Relaxed structures: Ba2In2O5

A uniaxial stress strained Ba2In2O5 along [100]. Positive strain is tensile. The atoms and the rest of the lattice relaxed, so that the only stress is the imposed one.

Ba2In2O5 (Ima2), -1.2% uniaxial strain along [100], relaxed in r2SCAN:
{"group": "Ima2", "cell": {"a": 16.509, "b": 6.169, "c": 6.005}, "sites": [["Ba", "8c", 0.109, 0.5163, 0.4987], ["In", "4a", 0, 0, 0.5041], ["In", "4b", 0.25, 0.0636, 0.4741], ["O", "4b", 0.25, 0.1366, 0.1345], ["O", "8c", 0.0089, 0.2455, 0.2504], ["O", "8c", 0.1369, 0.5574, 0.0273]]}

Ba2In2O5 (Ima2), -1.2% uniaxial strain along [100], relaxed in PBEsol:
{"group": "Ima2", "cell": {"a": 16.332, "b": 6.17, "c": 5.977}, "sites": [["Ba", "8c", 0.1086, 0.0184, 0.0028], ["In", "4a", 0, 0, 0.4965], ["In", "4b", 0.25, 0.5652, 0.0263], ["O", "4b", 0.25, 0.6325, 0.3694], ["O", "8c", 0.0099, 0.7444, 0.2511], ["O", "8c", 0.1371, 0.0625, 0.4673]]}

Ba2In2O5 (Ima2), +1.2% uniaxial strain along [100], relaxed in r2SCAN:
{"group": "Ima2", "cell": {"a": 16.911, "b": 6.101, "c": 5.961}, "sites": [["Ba", "8c", 0.109, 0.5144, 0.5015], ["In", "4a", 0, 0, 0.5058], ["In", "4b", 0.25, 0.0629, 0.4733], ["O", "4b", 0.25, 0.1299, 0.1285], ["O", "8c", 0.0073, 0.2463, 0.2523], ["O", "8c", 0.1374, 0.5501, 0.0249]]}

Ba2In2O5 (Ima2), +1.2% uniaxial strain along [100], relaxed in PBEsol:
{"group": "Ima2", "cell": {"a": 16.729, "b": 6.101, "c": 5.933}, "sites": [["Ba", "8c", 0.1087, 0.5165, 0.5002], ["In", "4a", 0, 0, 0.5053], ["In", "4b", 0.25, 0.0639, 0.4732], ["O", "4b", 0.25, 0.1267, 0.1253], ["O", "8c", 0.0083, 0.2453, 0.2509], ["O", "8c", 0.1374, 0.5557, 0.0296]]}

Ba2In2O5 (Ima2), +2.4% uniaxial strain along [100], relaxed in r2SCAN:
{"group": "Ima2", "cell": {"a": 17.111, "b": 6.067, "c": 5.942}, "sites": [["Ba", "8c", 0.109, 0.5134, 0.5028], ["In", "4a", 0, 0, 0.5065], ["In", "4b", 0.25, 0.0626, 0.4728], ["O", "4b", 0.25, 0.1265, 0.1256], ["O", "8c", 0.0065, 0.2466, 0.2532], ["O", "8c", 0.1377, 0.5465, 0.0241]]}

Ba2In2O5 (Ima2), +2.4% uniaxial strain along [100], relaxed in PBEsol:
{"group": "Ima2", "cell": {"a": 16.927, "b": 6.069, "c": 5.913}, "sites": [["Ba", "8c", 0.1087, 0.5154, 0.5017], ["In", "4a", 0, 0, 0.5062], ["In", "4b", 0.25, 0.0638, 0.4727], ["O", "4b", 0.25, 0.1234, 0.1225], ["O", "8c", 0.0075, 0.2457, 0.252], ["O", "8c", 0.1376, 0.552, 0.0283]]}

Ba2In2O5 (Ima2), +2.4% uniaxial strain along [100], other dimensions held, relaxed in r2SCAN:
{"group": "Ima2", "cell": {"a": 17.111, "b": 6.135, "c": 5.983}, "sites": [["Ba", "8c", 0.1089, 0.0151, 0.9972], ["In", "4a", 0, 0, 0.4935], ["In", "4b", 0.25, 0.5645, 0.0277], ["O", "4b", 0.25, 0.629, 0.3729], ["O", "8c", 0.0066, 0.7467, 0.2467], ["O", "8c", 0.1379, 0.0479, 0.4764]]}

Ba2In2O5 (Ima2), +2.4% uniaxial strain along [100], other dimensions held, relaxed in PBEsol:
{"group": "Ima2", "cell": {"a": 16.927, "b": 6.135, "c": 5.955}, "sites": [["Ba", "8c", 0.1085, 0.5173, 0.5015], ["In", "4a", 0, 0, 0.506], ["In", "4b", 0.25, 0.0654, 0.4722], ["O", "4b", 0.25, 0.1259, 0.124], ["O", "8c", 0.0075, 0.2457, 0.2519], ["O", "8c", 0.1378, 0.5535, 0.0281]]}
